Relaxed structures: La2AsF2Cl

In La2AsF2Cl, every As atom was replaced by Sb or Bi. Each began in the structure of La2AsF2Cl, and the atoms and the lattice relaxed within its symmetry.

La2SbF2Cl (P4mm), held on the lattice of La2AsF2Cl, relaxed in PBE:
{"group": "P4mm", "cell": {"a": 4.216, "c": 6.992}, "sites": [["Cl", "1b", 0.5, 0.5, 0.6677], ["F", "2c", 0, 0.5, 0.9735], ["La", "1a", 0, 0, 0.8012], ["La", "1b", 0.5, 0.5, 0.2237], ["Sb", "1a", 0, 0, 0.3605]]}
